Relaxed structures: Mg7ZnO8

One point defect at a time was put into Mg7ZnO8: Mg vacancy (site 6 of 7); O interstitial. The perfect cell has 32 atoms. Its lattice was held, and the atoms relaxed.

Mg7ZnO8 (Cm), relaxed in HSE06:
{"group": "Cm", "cell": {"a": 21.107, "b": 3.279, "c": 5.672, "beta": 105.58}, "sites": [["Mg", "2a", 0.0014, 0, 0.3358], ["Mg", "2a", 0.0015, 0.5, 0.8335], ["Mg", "2a", 0.1271, 0.5, 0.2954], ["Mg", "2a", 0.2516, 0.5, 0.0855], ["Mg", "2a", 0.2518, 0, 0.5846], ["Mg", "2a", 0.3763, 0.5, 0.5432], ["Mg", "2a", 0.3767, 0, 0.0434], ["O", "2a", 0.0991, 0, 0.4303], ["O", "2a", 0.0992, 0.5, 0.9344], ["O", "2a", 0.2245, 0.5, 0.3915], ["O", "2a", 0.2258, 0, 0.8926], ["O", "2a", 0.3492, 0, 0.6825], ["O", "2a", 0.3493, 0.5, 0.1825], ["O", "2a", 0.4736, 0.5, 0.6405], ["O", "2a", 0.4745, 0, 0.1411], ["Zn", "2a", 0.1275, 0, 0.7926]]}

Mg7ZnO8 (Cm), relaxed in PBEsol:
{"group": "Cm", "cell": {"a": 21.066, "b": 3.29, "c": 5.687, "beta": 105.66}, "sites": [["Mg", "2a", 0.0013, 0, 0.3363], ["Mg", "2a", 0.0015, 0.5, 0.8328], ["Mg", "2a", 0.127, 0.5, 0.2957], ["Mg", "2a", 0.2511, 0.5, 0.0847], ["Mg", "2a", 0.2514, 0, 0.5843], ["Mg", "2a", 0.3759, 0.5, 0.5428], ["Mg", "2a", 0.3766, 0, 0.0433], ["O", "2a", 0.0995, 0, 0.4319], ["O", "2a", 0.0999, 0.5, 0.9337], ["O", "2a", 0.2247, 0.5, 0.3918], ["O", "2a", 0.2257, 0, 0.8925], ["O", "2a", 0.3493, 0, 0.6828], ["O", "2a", 0.3494, 0.5, 0.1822], ["O", "2a", 0.4736, 0.5, 0.6408], ["O", "2a", 0.475, 0, 0.1415], ["Zn", "2a", 0.1274, 0, 0.7923]]}

A neutral Mg vacancy (site 6 of 7) in Mg7ZnO8 (Cm), 32-atom cell, spin-polarized, relaxed in HSE06:
31
Lattice="-1.5671 -3.2792 5.4512 -1.5671 3.2792 5.4512 -8.9866 1.6396 -5.5336" pbc="T T T"
Zn -7.135 1.633 -3.007
O -5.268 1.38 -2.321
O -8.2 1.659 -1.361
Mg -7.893 0.011 -0.355
Mg -5.038 1.704 -0.42
Mg -7.849 3.267 -0.308
O -5.921 0.015 -0.085
Mg -10.767 -0.005 0.846
Mg -10.784 3.282 0.835
Mg -2.905 0 1.147
O -8.845 -0.002 1.371
O -8.886 3.27 1.356
O -0.99 0.002 1.644
Mg -5.811 3.292 2.199
Zn -8.652 1.634 2.435
O -3.702 -0.006 2.877
O -6.792 1.889 3.121
Mg -1.152 0.01 3.604
Mg -11.571 1.628 3.56
Mg -3.669 -1.634 3.865
Mg -3.699 1.63 3.856
O -9.683 1.619 4.106
O -1.762 -1.671 4.431
O -1.803 1.672 4.423
Mg -6.625 1.592 5.035
O -4.74 -1.63 5.532
O -4.755 1.63 5.535
O -7.492 0.001 5.719
Mg -4.44 0.001 6.596
O -2.564 -0.004 7.129
O -5.531 0.004 8.24

A neutral Mg vacancy (site 6 of 7) in Mg7ZnO8 (Cm), 32-atom cell, spin-polarized, relaxed in PBEsol:
31
Lattice="-1.5715 -3.2904 5.4659 -1.5715 3.2904 5.4659 -8.9619 1.6452 -5.5343" pbc="T T T"
Zn -7.022 1.662 -2.99
O -8.138 1.652 -1.353
Mg -5.066 1.699 -0.44
Mg -7.808 0.008 -0.298
Mg -7.818 3.28 -0.293
O -5.872 0.011 0.05
Mg -10.787 -0.002 0.858
Mg -10.769 3.29 0.866
Mg -2.953 0 1.108
O -8.872 -0.005 1.394
O -8.856 3.283 1.399
O -1.035 -0.003 1.65
Mg -5.863 3.293 2.219
Zn -8.564 1.616 2.466
O -3.702 0.004 2.89
O -6.781 -1.815 3.101
O -6.754 1.797 3.087
Mg -1.103 0.003 3.62
Mg -11.545 1.643 3.575
Mg -3.711 -1.659 3.874
Mg -3.721 1.665 3.877
O -9.648 1.635 4.126
O -1.791 -1.667 4.427
O -1.799 1.667 4.431
Mg -6.655 1.603 5.02
O -4.748 -1.628 5.544
O -4.763 1.634 5.543
O -7.487 0.001 5.742
Mg -4.48 0.006 6.609
O -2.593 0 7.145
O -5.551 0.004 8.265

A neutral Mg vacancy (site 6 of 7) in Mg7ZnO8 (Cm), 32-atom cell, spin-polarized, relaxed in r2SCAN:
31
Lattice="-1.5675 -3.2803 5.452 -1.5675 3.2803 5.452 -8.9655 1.6401 -5.5278" pbc="T T T"
Zn -7.053 1.65 -2.996
O -8.146 1.652 -1.352
Mg -5.048 1.699 -0.431
Mg -7.834 0.007 -0.318
Mg -7.821 3.271 -0.297
O -5.885 0.011 0
Mg -10.772 -0.004 0.848
Mg -10.765 3.282 0.85
Mg -2.933 0 1.124
O -8.858 -0.004 1.376
O -8.861 3.274 1.378
O -1.021 -0.001 1.649
Mg -5.832 3.285 2.207
Zn -8.59 1.619 2.448
O -3.745 0.001 2.867
O -6.788 -1.839 3.104
O -6.761 1.824 3.093
Mg -1.102 0.005 3.614
Mg -11.547 1.635 3.564
Mg -3.696 -1.644 3.862
Mg -3.711 1.646 3.861
O -9.656 1.627 4.113
O -1.784 -1.661 4.417
O -1.802 1.662 4.418
Mg -6.632 1.592 5.018
O -4.74 -1.626 5.532
O -4.754 1.63 5.532
O -7.482 0 5.724
Mg -4.456 0.004 6.595
O -2.576 -0.001 7.129
O -5.535 0.004 8.242

A neutral O interstitial in Mg7ZnO8 (Cm), 32-atom cell, relaxed in HSE06:
33
Lattice="-1.5671 -3.2792 5.4512 -1.5671 3.2792 5.4512 -8.9866 1.6396 -5.5336" pbc="T T T"
O -7.25 1.624 -1.46
O -8.636 1.622 -1.005
Mg -5.18 1.647 -0.557
Mg -7.733 -0.023 -0.321
Mg -7.765 3.292 -0.342
O -5.841 -0.03 0.276
Mg -10.756 -0.003 0.777
Mg -10.755 3.284 0.79
Mg -2.929 0.014 1.027
O -8.836 0.004 1.312
O -8.83 3.272 1.317
O -1.029 0.004 1.595
Zn -8.304 -1.636 2.131
Mg -5.769 0.031 2.213
Mg -5.828 3.254 2.185
Zn -8.547 1.635 2.41
O -3.855 0.021 2.772
O -6.468 -1.629 2.927
O -6.618 1.634 2.969
Mg -1.339 -0.007 3.512
Mg -11.579 1.649 3.5
Mg -3.792 -1.672 3.798
Mg -3.718 1.679 3.825
O -9.651 1.645 4.065
O -1.9 -1.685 4.347
O -1.846 1.684 4.359
Mg -6.644 1.635 4.942
O -4.824 -1.632 5.46
O -4.757 1.636 5.473
O -7.448 0.035 5.703
Mg -4.477 -0.01 6.513
O -2.569 -0.002 7.061
O -5.52 -0.019 8.173

A neutral O interstitial in Mg7ZnO8 (Cm), 32-atom cell, relaxed in PBEsol:
33
Lattice="-1.5715 -3.2904 5.4659 -1.5715 3.2904 5.4659 -8.9619 1.6452 -5.5343" pbc="T T T"
O -7.21 1.628 -1.473
O -8.62 1.624 -0.977
Mg -5.177 1.654 -0.55
Mg -7.716 -0.024 -0.313
Mg -7.752 3.303 -0.338
O -5.823 -0.029 0.289
Mg -10.738 -0.002 0.796
Mg -10.737 3.295 0.809
Mg -2.933 0.015 1.03
O -8.814 0.009 1.335
O -8.806 3.278 1.34
O -1.027 0.004 1.597
Zn -8.294 -1.641 2.133
Mg -5.77 0.033 2.228
Mg -5.835 3.264 2.197
Zn -8.534 1.64 2.428
O -3.846 0.021 2.788
O -6.464 -1.634 2.947
O -6.613 1.639 2.988
Mg -1.343 -0.007 3.518
Mg -11.561 1.656 3.52
Mg -3.794 -1.678 3.812
Mg -3.718 1.687 3.84
O -9.629 1.651 4.081
O -1.896 -1.691 4.362
O -1.838 1.691 4.375
Mg -6.646 1.64 4.963
O -4.823 -1.636 5.479
O -4.754 1.641 5.493
O -7.438 0.034 5.728
Mg -4.486 -0.01 6.533
O -2.574 -0.002 7.079
O -5.523 -0.019 8.201

A neutral O interstitial in Mg7ZnO8 (Cm), 32-atom cell, relaxed in r2SCAN:
33
Lattice="-1.5675 -3.2803 5.452 -1.5675 3.2803 5.452 -8.9655 1.6401 -5.5278" pbc="T T T"
O -7.214 1.624 -1.47
O -8.628 1.62 -0.992
Mg -5.174 1.649 -0.553
Mg -7.717 -0.018 -0.321
Mg -7.75 3.288 -0.344
O -5.827 -0.029 0.283
Mg -10.735 -0.002 0.787
Mg -10.733 3.285 0.8
Mg -2.927 0.015 1.028
O -8.815 0.008 1.319
O -8.808 3.27 1.324
O -1.026 0.004 1.595
Zn -8.286 -1.636 2.123
Mg -5.761 0.033 2.218
Mg -5.825 3.253 2.188
Zn -8.533 1.635 2.416
O -3.844 0.022 2.777
O -6.455 -1.629 2.933
O -6.608 1.634 2.976
Mg -1.348 -0.007 3.51
Mg -11.558 1.65 3.508
Mg -3.791 -1.674 3.801
Mg -3.715 1.681 3.829
O -9.63 1.646 4.069
O -1.899 -1.687 4.351
O -1.843 1.686 4.364
Mg -6.639 1.635 4.947
O -4.819 -1.631 5.464
O -4.752 1.636 5.478
O -7.437 0.035 5.709
Mg -4.475 -0.01 6.517
O -2.568 -0.002 7.064
O -5.516 -0.02 8.177
